Relaxed structures: InAl3PSb3

In InAl3PSb3, every P atom was replaced by N or As. Each began in the structure of InAl3PSb3, and the atoms and the lattice relaxed within its symmetry.

InAl3PSb3 (R3m), relaxed in OFR2 (VASP):
{"group": "R3m", "cell": {"a": 4.305, "c": 42.029}, "sites": [["Al", "3a", 0, 0, 0.2499], ["Al", "3a", 0, 0, 0.4982], ["Al", "3a", 0, 0, 0.7466], ["In", "3a", 0, 0, 0.0051], ["P", "3a", 0, 0, 0.6905], ["Sb", "3a", 0, 0, 0.1866], ["Sb", "3a", 0, 0, 0.435], ["Sb", "3a", 0, 0, 0.9381]]}

InAl3NSb3 (R3m), relaxed in r2SCAN (VASP):
{"group": "R3m", "cell": {"a": 4.183, "c": 40.777}, "sites": [["Al", "3a", 0, 0, 0.2522], ["Al", "3a", 0, 0, 0.4956], ["Al", "3a", 0, 0, 0.7374], ["In", "3a", 0, 0, 0.0124], ["N", "3a", 0, 0, 0.6919], ["Sb", "3a", 0, 0, 0.1869], ["Sb", "3a", 0, 0, 0.4306], ["Sb", "3a", 0, 0, 0.9429]]}

InAl3NSb3 (R3m), relaxed in PBEsol (VASP):
{"group": "R3m", "cell": {"a": 4.159, "c": 40.871}, "sites": [["Al", "3a", 0, 0, 0.2523], ["Al", "3a", 0, 0, 0.4954], ["Al", "3a", 0, 0, 0.7369], ["In", "3a", 0, 0, 0.0126], ["N", "3a", 0, 0, 0.6915], ["Sb", "3a", 0, 0, 0.1872], ["Sb", "3a", 0, 0, 0.4307], ["Sb", "3a", 0, 0, 0.9434]]}

InAl3NSb3 (R3m), relaxed in OFR2 (VASP):
{"group": "R3m", "cell": {"a": 4.158, "c": 40.672}, "sites": [["Al", "3a", 0, 0, 0.2523], ["Al", "3a", 0, 0, 0.4955], ["Al", "3a", 0, 0, 0.7374], ["In", "3a", 0, 0, 0.0125], ["N", "3a", 0, 0, 0.6915], ["Sb", "3a", 0, 0, 0.187], ["Sb", "3a", 0, 0, 0.4307], ["Sb", "3a", 0, 0, 0.9431]]}

InAl3NSb3 (R3m), relaxed in LDA (SIESTA):
{"group": "R3m", "cell": {"a": 4.139, "c": 40.544}, "sites": [["Al", "3a", 0, 0, 0.2627], ["Al", "3a", 0, 0, 0.5046], ["Al", "3a", 0, 0, 0.7477], ["In", "3a", 0, 0, 0.9875], ["N", "3a", 0, 0, 0.3085], ["Sb", "3a", 0, 0, 0.0567], ["Sb", "3a", 0, 0, 0.5694], ["Sb", "3a", 0, 0, 0.8129]]}

InAl3AsSb3 (R3m), relaxed in r2SCAN (VASP):
{"group": "R3m", "cell": {"a": 4.36, "c": 42.614}, "sites": [["Al", "3a", 0, 0, 0.2494], ["Al", "3a", 0, 0, 0.4988], ["Al", "3a", 0, 0, 0.7482], ["As", "3a", 0, 0, 0.6907], ["In", "3a", 0, 0, 0.0035], ["Sb", "3a", 0, 0, 0.1865], ["Sb", "3a", 0, 0, 0.436], ["Sb", "3a", 0, 0, 0.9369]]}

InAl3AsSb3 (R3m), relaxed in PBEsol (VASP):
{"group": "R3m", "cell": {"a": 4.35, "c": 42.498}, "sites": [["Al", "3a", 0, 0, 0.2518], ["Al", "3a", 0, 0, 0.5012], ["Al", "3a", 0, 0, 0.7506], ["As", "3a", 0, 0, 0.3096], ["In", "3a", 0, 0, 0.9965], ["Sb", "3a", 0, 0, 0.063], ["Sb", "3a", 0, 0, 0.564], ["Sb", "3a", 0, 0, 0.8134]]}

InAl3AsSb3 (R3m), relaxed in OFR2 (VASP):
{"group": "R3m", "cell": {"a": 4.339, "c": 42.39}, "sites": [["Al", "3a", 0, 0, 0.2494], ["Al", "3a", 0, 0, 0.4988], ["Al", "3a", 0, 0, 0.7483], ["As", "3a", 0, 0, 0.6905], ["In", "3a", 0, 0, 0.0035], ["Sb", "3a", 0, 0, 0.1866], ["Sb", "3a", 0, 0, 0.436], ["Sb", "3a", 0, 0, 0.937]]}

InAl3AsSb3 (R3m), relaxed in LDA (SIESTA):
{"group": "R3m", "cell": {"a": 4.323, "c": 42.259}, "sites": [["Al", "3a", 0, 0, 0.2494], ["Al", "3a", 0, 0, 0.4988], ["Al", "3a", 0, 0, 0.7484], ["As", "3a", 0, 0, 0.6905], ["In", "3a", 0, 0, 0.0033], ["Sb", "3a", 0, 0, 0.1866], ["Sb", "3a", 0, 0, 0.436], ["Sb", "3a", 0, 0, 0.937]]}

InAl3AsSb3 (R3m), held on the lattice of InAl3PSb3, relaxed in r2SCAN (VASP):
{"group": "R3m", "cell": {"a": 4.326, "c": 42.231}, "sites": [["Al", "3a", 0, 0, 0.2494], ["Al", "3a", 0, 0, 0.4988], ["Al", "3a", 0, 0, 0.7483], ["As", "3a", 0, 0, 0.6906], ["In", "3a", 0, 0, 0.0035], ["Sb", "3a", 0, 0, 0.1866], ["Sb", "3a", 0, 0, 0.436], ["Sb", "3a", 0, 0, 0.9369]]}

InAl3AsSb3 (R3m), held on the lattice of InAl3PSb3, relaxed in PBEsol (VASP):
{"group": "R3m", "cell": {"a": 4.314, "c": 42.104}, "sites": [["Al", "3a", 0, 0, 0.2495], ["Al", "3a", 0, 0, 0.4988], ["Al", "3a", 0, 0, 0.7483], ["As", "3a", 0, 0, 0.6904], ["In", "3a", 0, 0, 0.0034], ["Sb", "3a", 0, 0, 0.1866], ["Sb", "3a", 0, 0, 0.436], ["Sb", "3a", 0, 0, 0.9371]]}

InAl3AsSb3 (R3m), held on the lattice of InAl3PSb3, relaxed in OFR2 (VASP):
{"group": "R3m", "cell": {"a": 4.306, "c": 42.015}, "sites": [["Al", "3a", 0, 0, 0.2495], ["Al", "3a", 0, 0, 0.4988], ["Al", "3a", 0, 0, 0.7483], ["As", "3a", 0, 0, 0.6904], ["In", "3a", 0, 0, 0.0034], ["Sb", "3a", 0, 0, 0.1866], ["Sb", "3a", 0, 0, 0.436], ["Sb", "3a", 0, 0, 0.937]]}

InAl3AsSb3 (R3m), held on the lattice of InAl3PSb3, relaxed in LDA (SIESTA):
{"group": "R3m", "cell": {"a": 4.289, "c": 41.868}, "sites": [["Al", "3a", 0, 0, 0.2495], ["Al", "3a", 0, 0, 0.4988], ["Al", "3a", 0, 0, 0.7484], ["As", "3a", 0, 0, 0.6904], ["In", "3a", 0, 0, 0.0032], ["Sb", "3a", 0, 0, 0.1866], ["Sb", "3a", 0, 0, 0.436], ["Sb", "3a", 0, 0, 0.9369]]}
